Orthorhombic YSc2B2N5 from first principles

This crystal was derived from YSc2Al2N5 (Immm; itself made from ScN by substitution) by replacing Al by B.

How was it computed?
The geometry is from PBEsol (VASP, 520 eV cutoff) under symmetry constraints. Values from the machine-learned potential SevenNet-0 follow a separate relaxation.

Computing times, on virtual CPUs of a shared server
Method | k-points | One run
PBEsol (VASP) | 9×9×9 | 3.2 min on 2 CPUs
SevenNet-0 | n/a | under 1 s on 1 CPU
One run is the wall time to compute the 10-atom cell from scratch, at fixed geometry with those k-points, plus any analysis of its bands, orbitals and charges, which differs between methods.

A machine-learned potential finds that this structure, once disturbed, distorts and gains at least 931 meV per atom. The density of states is a broadened average over interpolated bands, and can be 20% or more from the value at the Fermi level itself.

What does the calculation predict?
Formation energy (eV/atom): PBEsol gives −0.491, SevenNet-0 gives −0.542
Volume per atom (Å³): PBEsol gives 10.31, SevenNet-0 gives 10.71
Density of states at E_F (states/eV per atom): PBEsol gives 0.17

It has no band gap in PBEsol, and the states at the Fermi level are mainly N p and Sc d.

What is known of its stability?
At 0 K, SevenNet-0 finds it unstable, with imaginary vibration at the zone centre (down to 535i cm⁻¹).

Where are the atoms?
The crystal is orthorhombic (Immm). Its primitive cell in JSON:
{"lattice_angstrom": [[-2.8649, 0.0, 0.0], [0.0, 4.6406, 0.0], [1.4325, -2.3203, -7.7555]], "species": ["N", "N", "N", "N", "N", "B", "B", "Sc", "Sc", "Y"], "fractional": [[0.8862, 0.3862, 0.7725], [0.3232, 0.8232, 0.6465], [0.6768, 0.1768, 0.3535], [0.1138, 0.6138, 0.2275], [0.5, 0.0, 0.0], [0.1228, 0.1228, 0.2456], [0.8772, 0.8772, 0.7544], [0.2987, 0.2987, 0.5974], [0.7013, 0.7013, 0.4026], [0.5, 0.5, 0.0]]}